Crystal record: Cs3Rb3ZnHg2Te3 (Imm2)

This crystal was derived from CsRbHgTe (F-43m) by replacing 33.3% of the Hg by Zn in an ordered pattern.

Method
Our DFT code relaxed the cell in r2SCAN, with our DFT code's soft PAW datasets, plane waves to 500 eV, Gaussian smearing of 0.02 eV. That geometry also served for the hybrid HSE06 (our DFT code). A copy was also relaxed with PBEsol (our DFT code) and the machine-learned potential PET-OMat-S.

Computing times, on virtual CPUs of a shared AMD EPYC server
Method | k-points | One run
r2SCAN (our DFT code) | 4×4×4 | 1.9 min on 2 CPUs
PBEsol (our DFT code) | 4×4×4 | 67 s on 1 CPU
r2SCAN+D3(BJ)-ATM (our DFT code) | 4×4×4 | 89 s on 2 CPUs
DD-r2SCANH (VASP) | 3×3×3 | not given
HSE06 (our DFT code) | 3×3×3 | 62 s on 4 CPUs
PET-OMat-S | n/a | under 1 s on 1 CPU
One run is the wall time to compute the 12-atom cell from scratch, at fixed geometry with those k-points, plus any analysis of its bands, orbitals and charges, which differs between methods. One run of DD-r2SCANH (VASP) leaves out the run for its permittivity.

Spin-orbit coupling is left out of the properties listed below, though the crystal holds Hg and Te.

Properties
Property | Method and value
Band gap (eV) | r2SCAN gives 2.15, HSE06 gives 2.46, PBEsol gives 1.77
Formation energy (eV/atom) | r2SCAN gives −0.823, PBEsol gives −0.644, PET-OMat-S gives −0.698
Volume per atom (Å³) | r2SCAN gives 42.88, PBEsol gives 40.21, PET-OMat-S gives 44.50
Mean electronic permittivity | r2SCAN gives 5.56, PBEsol gives 6.65

In r2SCAN the valence edge is mainly Te p.

Stability
At 0 K, r2SCAN finds a vibration that is very soft or unstable.

Structure
The crystal is orthorhombic (Imm2). Its primitive cell in extended XYZ format, in Å:
12
Lattice="0 4.4096 4.4096 8.8207 0 0 4.4103 8.8192 -4.4097" pbc="T T T"
Rb 4.41 0 0
Rb 8.821 4.411 -0.001
Rb 4.41 8.818 0.001
Te 2.202 2.205 2.205
Te 6.618 6.614 2.205
Te 11.028 6.615 -2.206
Cs 8.815 0 0
Cs 4.413 4.405 0.005
Cs 8.824 8.824 -0.005
Zn 6.623 2.205 2.205
Hg 2.202 6.614 2.205
Hg 6.612 6.615 -2.205